Relaxed structures: Ti7WC4

In Ti7WC4, one C atom in 8 (next to 6 Ti) was replaced by B or Cl. All runs used one cell of 24 atoms, in which the atoms and the lattice relaxed.

Ti7WC4 (R3m), relaxed in PBEsol:
{"group": "R3m", "cell": {"a": 6.006, "c": 14.67}, "sites": [["C", "3a", 0, 0, 0.1256], ["C", "9b", 0.1675, 0.3349, 0.9582], ["Ti", "3a", 0, 0, 0.8823], ["Ti", "9b", 0.0066, 0.5033, 0.8743], ["Ti", "9b", 0.1716, 0.3432, 0.7081], ["W", "3a", 0, 0, 0.3702]]}

B substituting for C (next to 6 Ti) in Ti7WC4 (R3m), 1 in 8, relaxed in PBEsol:
{"group": "R3m", "cell": {"a": 6.024, "c": 29.522}, "sites": [["B", "3a", 0, 0, 0.5628], ["C", "3a", 0, 0, 0.0628], ["C", "9b", 0.0008, 0.5004, 0.3129], ["C", "9b", 0.0025, 0.5013, 0.8121], ["Ti", "3a", 0, 0, 0.4414], ["Ti", "3a", 0, 0, 0.9416], ["Ti", "9b", 0.005, 0.5025, 0.1861], ["Ti", "9b", 0.0115, 0.5057, 0.6875], ["Ti", "9b", 0.1679, 0.3358, 0.2718], ["Ti", "9b", 0.1707, 0.3415, 0.7703], ["W", "3a", 0, 0, 0.1843], ["W", "3a", 0, 0, 0.6849]]}

B substituting for C (next to 6 Ti) in Ti7WC4 (R3m), 1 in 8, relaxed in r2SCAN:
{"group": "R3m", "cell": {"a": 6.072, "c": 29.763}, "sites": [["B", "3a", 0, 0, 0.4372], ["C", "3a", 0, 0, 0.9372], ["C", "9b", 0.1672, 0.3345, 0.0204], ["C", "9b", 0.1682, 0.3363, 0.5213], ["Ti", "3a", 0, 0, 0.058], ["Ti", "3a", 0, 0, 0.5582], ["Ti", "9b", 0.0044, 0.5022, 0.0615], ["Ti", "9b", 0.0089, 0.5045, 0.5631], ["Ti", "9b", 0.1698, 0.3396, 0.1472], ["Ti", "9b", 0.1727, 0.3454, 0.6458], ["W", "3a", 0, 0, 0.3154], ["W", "3a", 0, 0, 0.8162]]}

Cl substituting for C (next to 6 Ti) in Ti7WC4 (R3m), 1 in 8, relaxed in PBEsol:
{"group": "R3m", "cell": {"a": 6.039, "c": 29.661}, "sites": [["C", "3a", 0, 0, 0.9372], ["C", "9b", 0.1676, 0.3352, 0.5219], ["C", "9b", 0.1679, 0.3357, 0.0198], ["Cl", "3a", 0, 0, 0.4375], ["Ti", "3a", 0, 0, 0.0584], ["Ti", "3a", 0, 0, 0.5595], ["Ti", "9b", 0.007, 0.5035, 0.5638], ["Ti", "9b", 0.0157, 0.5078, 0.8166], ["Ti", "9b", 0.1718, 0.3437, 0.6452], ["Ti", "9b", 0.1747, 0.3493, 0.3918], ["W", "3a", 0, 0, 0.3138], ["W", "3a", 0, 0, 0.8161]]}

Cl substituting for C (next to 6 Ti) in Ti7WC4 (R3m), 1 in 8, relaxed in r2SCAN:
{"group": "R3m", "cell": {"a": 6.086, "c": 29.906}, "sites": [["C", "3a", 0, 0, 0.0628], ["C", "9b", 0.0018, 0.5009, 0.8114], ["C", "9b", 0.0033, 0.5016, 0.3136], ["Cl", "3a", 0, 0, 0.5624], ["Ti", "3a", 0, 0, 0.4408], ["Ti", "3a", 0, 0, 0.9421], ["Ti", "9b", 0.0105, 0.5053, 0.6881], ["Ti", "9b", 0.0167, 0.5083, 0.9417], ["Ti", "9b", 0.1704, 0.3408, 0.7695], ["Ti", "9b", 0.1752, 0.3504, 0.5166], ["W", "3a", 0, 0, 0.1834], ["W", "3a", 0, 0, 0.6861]]}
